Relaxed structures from a DFT study of C on Si's site in HfSiO4 (I41/amd)

They can include metastable forms and reference structures, such as a clean host or a free molecule. Learned potentials proposed many of the starting structures, and made any amorphous part.

A periodic cell (CHf42O168Si41), relaxed in r2SCAN:
252
Lattice="-13.1625 0 5.9708 -6.5812 -13.1625 0 3.2906 3.2906 14.927" pbc="T T T"
O -4.509 -8.242 0.35
Si -3.292 -4.936 0.748
O -6.58 -12.609 1.322
O -6.58 -10.427 1.327
O -9.884 -12.732 1.818
O -3.289 -6.152 1.828
O -3.293 -3.72 1.827
C -6.579 -11.514 2.239
Si -6.583 -4.95 2.241
Hf -3.298 -1.649 2.238
O -7.798 -8.214 2.66
O -5.366 -8.215 2.66
O -5.37 -1.652 2.65
O -1.218 -1.655 2.659
O -7.671 -11.517 3.154
O -5.489 -11.517 3.154
O -11.924 -11.517 3.31
O -7.8 -4.941 3.32
O -5.365 -4.943 3.321
Hf -9.839 -11.517 3.671
Si -6.582 -8.224 3.739
Hf -9.874 -4.933 3.733
Hf -3.291 -4.936 3.736
Si -6.587 -1.649 3.73
O -9.858 -9.444 4.128
O -9.878 -7.011 4.142
O -3.285 -7.014 4.144
O -3.295 -2.859 4.143
O -3.277 -0.427 4.129
O -9.88 -2.859 4.152
O -13.161 -9.434 4.81
O -6.581 -9.441 4.805
O -13.165 -7 4.812
O -6.582 -7.009 4.818
O -6.585 -2.863 4.813
O -6.58 -0.431 4.808
O -0.001 -0.431 4.805
Hf -6.58 -11.517 5.123
Hf -13.148 -11.514 5.217
Si -9.869 -8.232 5.217
Hf -13.164 -4.917 5.226
Hf -6.58 -4.939 5.23
Si -9.879 -1.642 5.232
Si -3.288 -1.639 5.218
O -17.661 -11.516 5.644
O -15.228 -11.517 5.632
O -11.071 -11.517 5.61
O -8.64 -11.519 5.558
O -11.088 -4.933 5.638
O -8.656 -4.937 5.638
O -4.505 -4.938 5.641
O -2.075 -4.939 5.641
O -15.239 -8.22 6.308
O -11.086 -8.23 6.296
O -8.655 -8.226 6.298
O -4.507 -8.225 6.301
O -11.091 -1.631 6.32
O -8.658 -1.65 6.307
O -4.505 -1.641 6.297
O -2.074 -1.647 6.299
Si -16.443 -11.517 6.71
Si -9.846 -11.519 6.676
Hf -13.161 -8.216 6.714
Hf -6.579 -8.235 6.717
Si -9.872 -4.939 6.718
Si -3.29 -4.939 6.724
Hf -6.58 -1.645 6.715
Hf -13.165 -1.61 6.776
O -13.16 -10.297 7.124
O -6.579 -10.3 7.115
O -6.577 -6.152 7.137
O -13.163 -6.135 7.13
O -13.164 -3.696 7.136
O -6.575 -3.72 7.135
O -6.578 0.431 7.123
O 0.003 0.427 7.115
O -16.437 -10.301 7.79
O -9.844 -10.306 7.765
O -9.872 -6.155 7.797
O -3.291 -6.156 7.804
O -9.87 -3.722 7.798
O -3.29 -3.721 7.802
O -9.856 0.43 7.79
O -3.263 0.43 7.766
Si -13.17 -11.514 8.203
Si -6.581 -11.518 8.192
Hf -16.448 -8.223 8.212
Hf -9.868 -8.231 8.202
Hf -3.293 -8.229 8.214
Si -13.163 -4.92 8.212
Si -6.576 -4.937 8.217
Hf -9.867 -1.65 8.211
Hf -3.287 -1.649 8.205
O -14.375 -8.222 8.621
O -11.943 -8.224 8.617
O -7.797 -8.228 8.622
O -5.365 -8.227 8.624
O -11.946 -1.656 8.63
O -7.793 -1.646 8.623
O -5.361 -1.644 8.62
O -1.217 -1.646 8.623
O -14.394 -11.517 9.281
O -11.951 -11.516 9.279
O -14.38 -4.928 9.292
O -11.945 -4.928 9.291
O -7.795 -4.936 9.294
O -5.361 -4.936 9.304
O -1.216 1.644 9.279
O 1.211 1.646 9.289
Hf -16.482 -11.517 9.644
Si -13.157 -8.224 9.7
Si -6.582 -8.227 9.703
Hf -9.87 -4.94 9.704
Hf -3.291 -4.947 9.721
Si -13.163 -1.647 9.708
Si -6.575 -1.648 9.702
Si -0.001 -1.646 9.704
Hf -3.289 1.641 9.687
O -16.465 -9.445 10.102
O -9.875 -9.449 10.102
O -9.872 -7.014 10.113
O -3.289 -7.016 10.128
O -9.867 -2.859 10.113
O -3.29 -2.871 10.124
O -9.885 -0.426 10.1
O -3.293 -0.433 10.106
O -13.162 -9.442 10.778
O -6.582 -9.444 10.782
O -13.159 -7.009 10.783
O -6.581 -7.011 10.785
O -13.163 -2.862 10.788
O -6.576 -2.863 10.784
O -6.58 -0.43 10.78
O 0 -0.429 10.784
Hf -13.174 -11.517 11.19
Si -16.455 -8.233 11.192
Si -9.872 -8.235 11.19
Si -3.287 -8.231 11.217
Hf -13.163 -4.934 11.2
Hf -6.579 -4.94 11.204
Si -9.874 -1.639 11.189
Si -3.292 -1.647 11.194
Hf -0.003 1.647 11.193
O -17.684 -11.514 11.53
O -15.253 -11.514 11.584
O -4.504 -4.969 11.642
O -2.078 -4.968 11.642
O -11.087 -4.935 11.609
O -8.654 -4.935 11.611
O -4.513 1.64 11.602
O -2.078 1.641 11.601
O 2.073 1.676 11.633
O -15.238 -8.233 12.271
O -11.089 -8.233 12.271
O -8.657 -8.233 12.27
O -4.506 -8.232 12.292
O -4.507 -1.65 12.276
O -11.089 -1.646 12.27
O -8.657 -1.639 12.269
O -2.077 -1.648 12.277
Si -16.479 -11.514 12.65
Hf -13.163 -8.227 12.688
Hf -6.572 -8.229 12.689
Si -3.291 -4.965 12.73
Si -9.872 -4.934 12.69
Hf -13.163 -1.636 12.688
Hf -6.582 -1.644 12.688
Hf -0.002 -1.644 12.69
Si -3.297 1.638 12.682
O -13.175 -10.303 13.098
O -6.586 -10.301 13.104
O -13.168 -6.152 13.106
O -6.583 -6.153 13.108
O -13.167 -3.72 13.107
O -6.577 -3.719 13.108
O -6.595 0.43 13.098
O 0.002 0.43 13.106
O -16.485 -10.302 13.742
O -9.904 0.435 13.739
O -9.876 -10.309 13.765
O -9.874 -6.151 13.769
O -3.29 -6.169 13.85
O -9.873 -3.716 13.768
O -3.291 -3.737 13.793
O -3.294 0.422 13.765
Hf -9.871 -8.23 14.176
Si -13.168 -4.935 14.187
Si -6.576 -4.937 14.188
Hf -3.293 -1.66 14.182
Hf -9.877 -1.637 14.176
Si -6.594 1.645 14.181
Si 0.002 1.647 14.186
Hf -3.288 -8.228 14.283
O -14.379 -8.23 14.594
O -11.947 -8.229 14.592
O -7.799 -8.228 14.588
O -5.366 -8.226 14.601
O -11.947 -1.643 14.595
O -7.802 -1.637 14.591
O -5.369 -1.644 14.595
O -1.218 -1.649 14.595
O -14.382 -4.937 15.274
O -11.949 -4.936 15.265
O -7.796 -4.93 15.263
O -5.363 -4.948 15.276
O -7.813 1.646 15.261
O -5.375 1.643 15.259
O -1.218 1.639 15.262
O 1.215 1.66 15.275
Si -13.162 -8.227 15.674
Si -6.583 -8.225 15.666
Hf -3.291 -4.968 15.734
Hf -9.875 -4.932 15.674
Si -6.587 -1.639 15.673
Hf -3.298 1.637 15.668
Hf -9.886 1.657 15.673
O -16.452 -9.442 16.089
O -9.866 -9.447 16.082
O -9.865 -7.009 16.084
O -9.873 -2.852 16.087
O -3.292 -2.884 16.093
O -9.875 -0.414 16.084
O -3.292 -0.445 16.085
O -6.593 -7.009 16.745
O -13.162 -9.443 16.755
O -13.16 -7.011 16.755
O -13.166 -2.862 16.757
O -6.587 -2.857 16.752
O -6.589 -0.424 16.756
Si -9.859 -8.228 17.162
Hf -13.166 -4.938 17.175
Hf -6.587 -4.929 17.165
Si -9.874 -1.633 17.164
Hf -6.591 1.649 17.171
O -11.091 -4.93 17.58
O -8.659 -4.929 17.579
O -4.513 1.64 17.577
O -8.663 1.677 17.606
O -11.073 -8.227 18.244
O -11.089 -1.631 18.247
O -8.659 -1.63 18.247
O -15.231 -8.232 18.264
Hf -13.162 -8.226 18.661
Si -9.875 -4.926 18.66
Si -9.877 1.673 18.694
O -13.159 -6.152 19.078
O -13.169 -3.72 19.08
O -6.58 2.862 19.078
O -9.876 0.448 19.761
O -9.874 2.877 19.815
Si -13.169 -4.937 20.159
O -11.948 -1.64 20.566

A periodic cell (CHf42O168Si41, charge +2), relaxed in r2SCAN:
252
Lattice="-13.1625 0 5.9708 -6.5812 -13.1625 0 3.2906 3.2906 14.927" pbc="T T T"
O -4.501 -8.203 0.327
Si -3.284 -4.933 0.742
O -6.092 -10.46 1.129
O -9.894 -12.739 1.839
O -3.289 -6.152 1.82
O -3.274 -3.717 1.825
O -7.464 -11.668 2.23
C -6.263 -11.097 2.211
Si -6.579 -4.911 2.247
Hf -3.317 -1.643 2.253
O -7.761 -8.32 2.619
O -5.36 -8.235 2.647
O -1.2 -1.579 2.631
O -5.38 -1.652 2.653
O -5.496 -11.264 3.193
O -12.001 -11.524 3.328
O -7.797 -4.934 3.318
O -5.361 -4.929 3.317
O -7.907 -11.784 3.573
Si -6.573 -8.25 3.74
Hf -9.868 -4.944 3.731
Hf -3.288 -4.937 3.732
Si -6.595 -1.65 3.735
Hf -10.001 -11.529 3.768
O -9.848 -7.029 4.135
O -3.288 -7.015 4.129
O -3.274 -2.863 4.14
O -9.876 -9.46 4.158
O -9.875 -2.872 4.152
O -3.361 -0.44 4.157
O -13.168 -9.467 4.809
O -6.599 -9.472 4.817
O -13.159 -7.039 4.798
O -6.595 -7.024 4.8
O -6.593 -2.866 4.815
O -6.592 -0.435 4.817
O 0.084 -0.416 4.836
Hf -13.199 -11.534 5.238
Si -9.866 -8.236 5.229
Hf -13.162 -4.997 5.191
Hf -6.582 -4.94 5.226
Si -9.88 -1.652 5.225
Si -3.298 -1.655 5.233
Hf -6.6 -11.526 5.328
O -17.685 -11.611 5.583
O -15.255 -11.535 5.632
O -11.096 -4.954 5.635
O -8.66 -4.943 5.636
O -4.506 -4.932 5.629
O -2.072 -4.931 5.627
O -11.115 -11.522 5.655
O -8.672 -11.526 5.673
O -15.231 -8.234 6.299
O -11.086 -8.231 6.302
O -8.653 -8.236 6.312
O -4.514 -8.234 6.28
O -11.108 -1.655 6.302
O -4.508 -1.668 6.317
O -8.672 -1.635 6.317
O -2.066 -1.629 6.295
Si -16.481 -11.526 6.692
Si -9.895 -11.521 6.74
Hf -13.154 -8.259 6.714
Hf -6.585 -8.219 6.727
Si -9.876 -4.945 6.715
Si -3.288 -4.931 6.708
Hf -13.171 -1.85 6.74
Hf -6.578 -1.658 6.722
O -13.169 -10.319 7.133
O -13.16 -6.198 7.12
O -6.578 -6.154 7.126
O -13.161 -3.792 7.135
O -6.586 -3.725 7.129
O -6.59 0.416 7.137
O -6.571 -10.308 7.155
O 0.013 0.434 7.156
O -16.446 -10.304 7.768
O -9.886 -10.303 7.811
O -9.87 -6.156 7.8
O -3.291 -6.152 7.778
O -9.89 -3.72 7.79
O -3.283 -3.718 7.794
O -9.942 0.446 7.807
O -3.31 0.425 7.811
Si -13.146 -11.531 8.213
Hf -16.432 -8.216 8.197
Hf -9.869 -8.228 8.218
Hf -3.292 -8.227 8.169
Si -13.159 -5.016 8.224
Si -6.579 -4.939 8.21
Hf -9.86 -1.655 8.206
Hf -3.288 -1.645 8.216
Si 0.006 1.645 8.249
O -14.372 -8.243 8.622
O -11.942 -8.242 8.624
O -7.795 -8.229 8.625
O -5.364 -8.225 8.616
O -11.976 -1.581 8.571
O -7.801 -1.641 8.629
O -5.366 -1.65 8.625
O -1.212 -1.642 8.623
O -14.373 -11.527 9.287
O -11.945 -11.522 9.302
O -14.378 -4.968 9.286
O -11.941 -4.964 9.288
O -7.797 -4.935 9.287
O -5.362 -4.935 9.29
O -1.216 1.645 9.309
O 1.222 1.643 9.323
Hf -16.374 -11.502 9.678
Si -13.156 -8.239 9.705
Si -6.577 -8.227 9.702
Hf -9.864 -4.941 9.704
Hf -3.287 -4.925 9.687
Si -13.157 -1.608 9.708
Si -6.579 -1.645 9.708
Si 0.003 -1.642 9.706
Hf -3.286 1.648 9.716
O -16.446 -9.448 10.093
O -9.865 -9.442 10.125
O -9.866 -7.009 10.12
O -3.297 -6.997 10.079
O -3.289 -2.858 10.118
O -9.89 -2.848 10.098
O -9.893 -0.416 10.103
O -3.288 -0.423 10.121
O -13.16 -9.454 10.786
O -6.578 -9.439 10.792
O -13.157 -7.017 10.78
O -6.58 -7.011 10.784
O -13.163 -2.853 10.751
O -6.58 -2.861 10.787
O -6.58 -0.426 10.785
O 0.01 -0.427 10.79
Si -3.301 -8.22 11.124
Si -16.453 -8.23 11.179
Si -9.871 -8.224 11.2
Hf -13.159 -4.94 11.194
Hf -6.574 -4.933 11.194
Si -9.877 -1.637 11.189
Si -3.289 -1.639 11.196
Hf -6.563 1.641 11.217
Hf 0.009 1.646 11.22
O -17.669 -11.516 11.532
O -15.241 -11.52 11.588
O -11.082 -4.93 11.605
O -8.647 -4.931 11.606
O -4.5 -4.931 11.614
O -2.069 -4.933 11.611
O -4.498 1.653 11.617
O -2.062 1.657 11.621
O 2.082 1.702 11.663
O -4.496 -8.217 12.24
O -15.239 -8.233 12.259
O -11.082 -8.225 12.283
O -8.652 -8.222 12.282
O -11.084 -1.657 12.278
O -8.655 -1.64 12.262
O -4.504 -1.636 12.279
O -2.074 -1.636 12.279
Si -16.47 -11.522 12.659
Hf -13.158 -8.229 12.685
Hf -6.602 -8.226 12.68
Si -9.865 -4.932 12.685
Si -3.284 -4.903 12.685
Hf -13.153 -1.659 12.698
Hf -6.583 -1.649 12.69
Hf 0.001 -1.646 12.685
Si -3.281 1.663 12.694
O -13.168 -10.306 13.106
O -6.566 -10.288 13.126
O -13.161 -6.152 13.093
O -6.553 -6.163 13.105
O -13.16 -3.722 13.089
O -6.569 -3.726 13.108
O -6.586 0.428 13.105
O 0.008 0.434 13.112
O -16.478 -10.307 13.738
O -9.896 0.429 13.747
O -9.861 -10.288 13.776
O -9.858 -6.149 13.766
O -3.276 -6.118 13.791
O -9.86 -3.719 13.767
O -3.281 -3.697 13.778
O -3.288 0.446 13.772
Hf -3.266 -8.162 13.983
Hf -9.86 -8.219 14.185
Si -13.159 -4.937 14.174
Si -6.559 -4.945 14.184
Hf -9.87 -1.645 14.173
Hf -3.289 -1.607 14.168
Si -6.59 1.642 14.189
Si 0.006 1.647 14.195
O -14.38 -8.23 14.579
O -11.941 -8.227 14.59
O -7.736 -8.215 14.59
O -5.256 -8.23 14.646
O -11.942 -1.647 14.595
O -7.795 -1.648 14.591
O -5.359 -1.643 14.597
O -1.213 -1.641 14.593
O -5.331 -4.961 15.261
O -14.375 -4.933 15.255
O -11.942 -4.934 15.253
O -7.773 -4.949 15.269
O -7.81 1.638 15.27
O -5.372 1.643 15.265
O -1.21 1.645 15.274
O 1.231 1.638 15.276
Si -13.165 -8.228 15.66
Si -6.526 -8.232 15.685
Hf -9.866 -4.932 15.662
Hf -3.261 -4.833 15.681
Si -6.579 -1.651 15.673
Hf -9.874 1.647 15.678
Hf -3.297 1.654 15.674
O -16.459 -9.443 16.047
O -9.875 -9.44 16.082
O -9.871 -7.011 16.08
O -9.866 -2.861 16.081
O -3.288 -2.846 16.094
O -9.868 -0.416 16.095
O -3.29 -0.42 16.083
O -13.17 -9.445 16.745
O -13.167 -7.014 16.744
O -6.563 -2.875 16.748
O -6.563 -7.029 16.785
O -13.163 -2.86 16.754
O -6.592 -0.438 16.759
Si -9.905 -8.225 17.154
Hf -6.582 -4.95 17.169
Hf -13.16 -4.936 17.155
Si -9.869 -1.645 17.158
Hf -6.588 1.638 17.172
O -11.087 -4.955 17.57
O -8.65 -4.957 17.575
O -4.517 1.646 17.579
O -8.66 1.698 17.629
O -15.252 -8.219 18.19
O -11.113 -8.232 18.237
O -11.08 -1.656 18.245
O -8.655 -1.663 18.244
Hf -13.15 -8.244 18.63
Si -9.872 -4.966 18.648
Si -9.869 1.686 18.718
O -13.177 -6.17 19.078
O -13.151 -3.725 19.063
O -6.573 2.85 19.065
O -9.871 0.42 19.755
O -9.871 2.878 19.887
Si -13.154 -4.939 20.142
O -11.936 -1.651 20.562

A periodic cell (CHf42O168Si41, charge -2), relaxed in r2SCAN:
252
Lattice="-13.1625 0 5.9708 -6.5812 -13.1625 0 3.2906 3.2906 14.927" pbc="T T T"
O -4.501 -8.215 0.331
Si -3.288 -4.929 0.75
O -6.578 -12.825 1.056
O -6.584 -10.268 1.388
O -9.833 -12.719 1.847
O -3.266 -6.14 1.831
O -3.297 -3.714 1.83
Si -6.581 -4.958 2.234
Hf -3.271 -1.637 2.241
O -7.838 -8.117 2.64
O -5.328 -8.118 2.641
O -5.355 -1.657 2.658
O -1.227 -1.67 2.662
C -6.584 -10.406 2.786
O -11.913 -11.517 3.326
O -7.697 -11.204 3.345
O -5.472 -11.204 3.342
O -7.802 -4.968 3.307
O -5.361 -4.968 3.31
Si -6.583 -8.563 3.645
Hf -9.779 -11.482 3.715
Hf -9.873 -4.943 3.732
Hf -3.29 -4.935 3.737
Si -6.572 -1.687 3.741
O -9.86 -2.871 4.143
O -3.259 -0.417 4.147
O -9.866 -9.425 4.16
O -9.906 -6.997 4.161
O -3.256 -6.994 4.165
O -3.295 -2.86 4.153
O -13.164 -9.453 4.819
O -6.583 -7.135 4.77
O -13.165 -7.015 4.821
O -6.578 -2.91 4.809
O -6.573 -0.46 4.814
O -0.002 -0.424 4.801
O -6.583 -9.445 5.048
Hf -13.149 -11.536 5.225
Hf -6.587 -11.514 5.236
Si -9.879 -8.212 5.239
Hf -6.579 -5.084 5.188
Hf -13.16 -4.929 5.247
Si -9.864 -1.655 5.224
Si -3.285 -1.636 5.223
O -17.646 -11.49 5.642
O -11.086 -11.516 5.642
O -8.658 -11.55 5.644
O -8.649 -4.962 5.638
O -4.506 -4.964 5.639
O -11.081 -4.935 5.643
O -15.226 -11.535 5.656
O -2.074 -4.931 5.653
O -15.232 -8.223 6.308
O -11.101 -8.233 6.315
O -8.684 -8.208 6.34
O -4.48 -8.208 6.343
O -11.072 -1.665 6.302
O -2.075 -1.651 6.311
O -8.648 -1.645 6.303
O -4.502 -1.643 6.304
Si -16.451 -11.508 6.73
Si -9.878 -11.532 6.722
Hf -13.168 -8.238 6.729
Hf -6.58 -8.233 6.716
Si -9.864 -4.942 6.721
Si -3.296 -4.948 6.728
Hf -6.581 -1.682 6.707
Hf -13.162 -1.562 6.7
O -13.169 -10.314 7.137
O -13.162 -6.173 7.148
O -6.576 -6.16 7.126
O -13.164 -3.745 7.124
O -6.575 -3.73 7.141
O -6.587 0.41 7.137
O -6.593 -10.321 7.211
O -0.011 0.394 7.156
O -16.443 -10.285 7.802
O -9.869 -10.318 7.809
O -9.881 -6.152 7.809
O -3.282 -6.159 7.817
O -9.857 -3.725 7.801
O -3.303 -3.73 7.805
O -9.908 0.443 7.815
O -3.302 0.416 7.807
Si -13.193 -11.533 8.215
Hf -16.474 -8.208 8.215
Hf -9.868 -8.234 8.218
Hf -3.294 -8.24 8.233
Si -13.162 -4.939 8.212
Si -6.576 -4.944 8.21
Hf -3.296 -1.663 8.214
Hf -9.891 -1.639 8.207
Si -0.013 1.607 8.238
O -14.378 -8.231 8.632
O -11.942 -8.238 8.637
O -7.807 -8.225 8.646
O -5.358 -8.228 8.649
O -11.935 -1.672 8.632
O -7.808 -1.653 8.626
O -5.367 -1.664 8.627
O -1.225 -1.668 8.633
O -14.414 -11.517 9.293
O -11.97 -11.531 9.295
O -7.794 -4.954 9.293
O -5.364 -4.958 9.302
O -14.375 -4.937 9.303
O -11.946 -4.941 9.299
O -1.229 1.597 9.32
O 1.207 1.599 9.311
Hf -16.556 -11.48 9.679
Si -13.163 -8.229 9.709
Si -6.583 -8.24 9.712
Hf -3.292 -4.973 9.731
Hf -9.871 -4.939 9.706
Si -6.589 -1.659 9.7
Si -0.007 -1.666 9.708
Si -13.162 -1.636 9.69
Hf -3.304 1.631 9.715
O -9.873 -9.457 10.128
O -16.461 -9.423 10.131
O -9.872 -7.016 10.128
O -3.282 -7.04 10.134
O -9.87 -2.861 10.119
O -3.294 -2.892 10.133
O -3.301 -0.452 10.121
O -9.908 -0.416 10.114
O -6.591 -9.464 10.783
O -13.162 -9.446 10.789
O -13.158 -7.012 10.79
O -6.59 -7.024 10.795
O -13.163 -2.855 10.785
O -6.582 -2.876 10.781
O -0.008 -0.453 10.792
O -6.589 -0.442 10.78
Si -3.284 -8.253 11.24
Si -16.446 -8.21 11.214
Si -9.864 -8.236 11.205
Hf -6.579 -4.957 11.203
Hf -13.165 -4.931 11.198
Si -3.295 -1.668 11.202
Si -9.883 -1.636 11.189
Hf -6.61 1.64 11.186
Hf -0.005 1.631 11.203
O -17.678 -11.548 11.609
O -15.249 -11.51 11.609
O -4.505 -4.998 11.642
O -2.079 -4.998 11.644
O -11.091 -4.939 11.615
O -8.658 -4.943 11.611
O -4.522 1.63 11.612
O -2.088 1.63 11.62
O 2.071 1.599 11.591
O -15.221 -8.231 12.286
O -11.084 -8.234 12.281
O -8.65 -8.239 12.287
O -4.526 -8.245 12.272
O -11.093 -1.652 12.279
O -4.514 -1.659 12.276
O -2.078 -1.66 12.28
O -8.663 -1.642 12.267
Hf -13.158 -8.232 12.696
Hf -6.549 -8.233 12.7
Si -3.292 -5.012 12.74
Si -9.873 -4.945 12.692
Hf -13.166 -1.652 12.683
Hf -6.588 -1.652 12.682
Hf 0.001 -1.656 12.69
Si -9.879 1.635 12.687
Si -3.307 1.631 12.695
O -13.161 -10.307 13.102
O -6.583 -10.312 13.102
O -13.164 -6.158 13.111
O -6.603 -6.154 13.106
O -13.166 -3.726 13.11
O -6.592 -3.724 13.098
O -6.589 0.422 13.097
O -0.014 0.42 13.104
O -16.47 -10.315 13.772
O -9.884 -10.312 13.773
O -9.874 -6.161 13.773
O -9.874 -3.726 13.768
O -3.293 -3.74 13.757
O -9.876 0.417 13.767
O -3.3 0.414 13.774
O -3.291 -6.188 13.874
Hf -9.86 -8.238 14.189
Si -13.167 -4.942 14.191
Si -6.593 -4.937 14.183
Hf -9.879 -1.655 14.183
Hf -3.293 -1.668 14.181
Si -6.582 1.638 14.178
Si -0.008 1.638 14.184
Hf -3.286 -8.346 14.423
O -14.371 -8.238 14.604
O -11.938 -8.234 14.599
O -7.8 -8.242 14.617
O -5.38 -8.2 14.6
O -11.95 -1.665 14.603
O -7.803 -1.649 14.587
O -5.373 -1.649 14.589
O -1.215 -1.647 14.597
O -14.382 -4.946 15.276
O -11.947 -4.944 15.267
O -7.811 -4.933 15.259
O -5.378 -4.923 15.255
O -7.799 1.637 15.252
O -5.365 1.635 15.259
O 1.201 1.628 15.259
O -1.227 1.651 15.261
Si -13.153 -8.237 15.681
Si -6.573 -8.218 15.69
Hf -9.871 -4.949 15.687
Hf -3.293 -4.934 15.695
Si -6.589 -1.644 15.669
Hf -9.878 1.634 15.672
Hf -3.29 1.634 15.685
O -3.292 -2.849 16.049
O -16.449 -9.463 16.104
O -9.862 -9.452 16.098
O -9.867 -7.021 16.097
O -9.872 -2.876 16.089
O -9.87 -0.45 16.082
O -3.289 -0.435 16.096
O -6.579 -0.428 16.747
O -13.145 -9.458 16.752
O -13.144 -7.02 16.758
O -6.59 -6.994 16.759
O -13.171 -2.882 16.758
O -6.607 -2.854 16.751
Si -9.848 -8.236 17.184
Hf -13.166 -4.953 17.18
Hf -6.563 -4.92 17.169
Si -9.872 -1.66 17.171
Hf -6.578 1.639 17.164
O -11.09 -4.944 17.588
O -8.66 -4.94 17.585
O -8.651 1.599 17.554
O -4.499 1.625 17.581
O -15.203 -8.245 18.242
O -11.094 -1.664 18.242
O -8.654 -1.655 18.247
O -11.072 -8.243 18.258
Si -9.869 1.603 18.633
Hf -13.179 -8.233 18.673
Si -9.871 -4.942 18.67
O -13.141 -6.155 19.078
O -13.162 -3.726 19.073
O -6.579 2.849 19.069
O -9.87 0.395 19.711
O -9.867 2.843 19.654
Si -13.157 -4.939 20.158
O -11.951 -1.647 20.561
